Relaxed structures: BaPtSn3

In BaPtSn3, a fraction x of the Sn atoms was replaced by Si. Every composition used one cell of 5 atoms with 3 of these sites, and the atoms and the lattice relaxed.

BaPtSn3 (I4mm), relaxed in optB86b-vdW (VASP):
{"group": "I4mm", "cell": {"a": 4.925, "c": 11.15}, "sites": [["Ba", "2a", 0, 0, 0.0002], ["Pt", "2a", 0, 0, 0.6521], ["Sn", "2a", 0, 0, 0.4153], ["Sn", "4b", 0, 0.5, 0.2518]]}

BaPtSn3 (I4mm), relaxed in mBEEF (VASP):
{"group": "I4mm", "cell": {"a": 4.888, "c": 11.154}, "sites": [["Ba", "2a", 0, 0, 0.9999], ["Pt", "2a", 0, 0, 0.652], ["Sn", "2a", 0, 0, 0.4164], ["Sn", "4b", 0, 0.5, 0.2514]]}

BaPtSn3 (I4mm), relaxed in HSE12s (our DFT code):
{"group": "I4mm", "cell": {"a": 4.897, "c": 11.195}, "sites": [["Ba", "2a", 0, 0, 0.9989], ["Pt", "2a", 0, 0, 0.653], ["Sn", "2a", 0, 0, 0.4168], ["Sn", "4b", 0, 0.5, 0.2512]]}

BaPtSn2Si (I4mm), relaxed in optB86b-vdW (VASP):
{"group": "I4mm", "cell": {"a": 4.755, "c": 10.771}, "sites": [["Ba", "2a", 0, 0, 0.0018], ["Pt", "2a", 0, 0, 0.6349], ["Si", "2a", 0, 0, 0.4159], ["Sn", "4b", 0, 0.5, 0.2593]]}

BaPtSn2Si (I4mm), relaxed in r2SCAN+SOC (our DFT code):
{"group": "I4mm", "cell": {"a": 4.767, "c": 10.729}, "sites": [["Ba", "2a", 0, 0, 0.0013], ["Pt", "2a", 0, 0, 0.6362], ["Si", "2a", 0, 0, 0.4166], ["Sn", "4b", 0, 0.5, 0.2586]]}

BaPtSn2Si (I4mm), relaxed in mBEEF (VASP):
{"group": "I4mm", "cell": {"a": 4.73, "c": 10.741}, "sites": [["Ba", "2a", 0, 0, 0.001], ["Pt", "2a", 0, 0, 0.6364], ["Si", "2a", 0, 0, 0.4169], ["Sn", "4b", 0, 0.5, 0.2584]]}

BaPtSn2Si (I4mm), relaxed in HSE06 (our DFT code):
{"group": "I4mm", "cell": {"a": 4.735, "c": 10.778}, "sites": [["Ba", "2a", 0, 0, 0.0003], ["Pt", "2a", 0, 0, 0.636], ["Si", "2a", 0, 0, 0.4175], ["Sn", "4b", 0, 0.5, 0.2587]]}

BaPtSn2Si (I4mm), relaxed in HSE12s (our DFT code):
{"group": "I4mm", "cell": {"a": 4.731, "c": 10.766}, "sites": [["Ba", "2a", 0, 0, 0.0004], ["Pt", "2a", 0, 0, 0.6362], ["Si", "2a", 0, 0, 0.4175], ["Sn", "4b", 0, 0.5, 0.2586]]}

BaPtSnSi2 (I4mm), relaxed in PBEsol (our DFT code):
{"group": "I4mm", "cell": {"a": 4.559, "c": 10.416}, "sites": [["Ba", "2a", 0, 0, 0.004], ["Pt", "2a", 0, 0, 0.6641], ["Si", "4b", 0, 0.5, 0.2505], ["Sn", "2a", 0, 0, 0.4021]]}

BaPtSnSi2 (I4mm), relaxed in optB86b-vdW (VASP):
{"group": "I4mm", "cell": {"a": 4.601, "c": 10.477}, "sites": [["Ba", "2a", 0, 0, 0.0046], ["Pt", "2a", 0, 0, 0.6643], ["Si", "4b", 0, 0.5, 0.2505], ["Sn", "2a", 0, 0, 0.4013]]}

BaPtSnSi2 (I4mm), relaxed in r2SCAN+SOC (our DFT code):
{"group": "I4mm", "cell": {"a": 4.597, "c": 10.511}, "sites": [["Ba", "2a", 0, 0, 0.0045], ["Pt", "2a", 0, 0, 0.665], ["Si", "4b", 0, 0.5, 0.2505], ["Sn", "2a", 0, 0, 0.4007]]}

BaPtSnSi2 (I4mm), relaxed in mBEEF (VASP):
{"group": "I4mm", "cell": {"a": 4.562, "c": 10.48}, "sites": [["Ba", "2a", 0, 0, 0.0045], ["Pt", "2a", 0, 0, 0.6642], ["Si", "4b", 0, 0.5, 0.2508], ["Sn", "2a", 0, 0, 0.4009]]}

BaPtSnSi2 (I4mm), relaxed in HSE06 (our DFT code):
{"group": "I4mm", "cell": {"a": 4.572, "c": 10.523}, "sites": [["Ba", "2a", 0, 0, 0.004], ["Pt", "2a", 0, 0, 0.6646], ["Si", "4b", 0, 0.5, 0.2503], ["Sn", "2a", 0, 0, 0.402]]}

BaPtSnSi2 (I4mm), relaxed in HSE12s (our DFT code):
{"group": "I4mm", "cell": {"a": 4.573, "c": 10.5}, "sites": [["Ba", "2a", 0, 0, 0.0044], ["Pt", "2a", 0, 0, 0.6649], ["Si", "4b", 0, 0.5, 0.2502], ["Sn", "2a", 0, 0, 0.4015]]}

BaPtSi3 (I4mm), relaxed in optB86b-vdW (VASP):
{"group": "I4mm", "cell": {"a": 4.425, "c": 10.036}, "sites": [["Ba", "2a", 0, 0, 0.0033], ["Pt", "2a", 0, 0, 0.651], ["Si", "2a", 0, 0, 0.3979], ["Si", "4b", 0, 0.5, 0.2595]]}

BaPtSi3 (I4mm), relaxed in mBEEF (VASP):
{"group": "I4mm", "cell": {"a": 4.379, "c": 10.044}, "sites": [["Ba", "2a", 0, 0, 0.0034], ["Pt", "2a", 0, 0, 0.6526], ["Si", "2a", 0, 0, 0.3953], ["Si", "4b", 0, 0.5, 0.26]]}

BaPtSi3 (I4mm), relaxed in HSE12s (our DFT code):
{"group": "I4mm", "cell": {"a": 4.395, "c": 10.043}, "sites": [["Ba", "2a", 0, 0, 0.0023], ["Pt", "2a", 0, 0, 0.652], ["Si", "2a", 0, 0, 0.3982], ["Si", "4b", 0, 0.5, 0.2593]]}
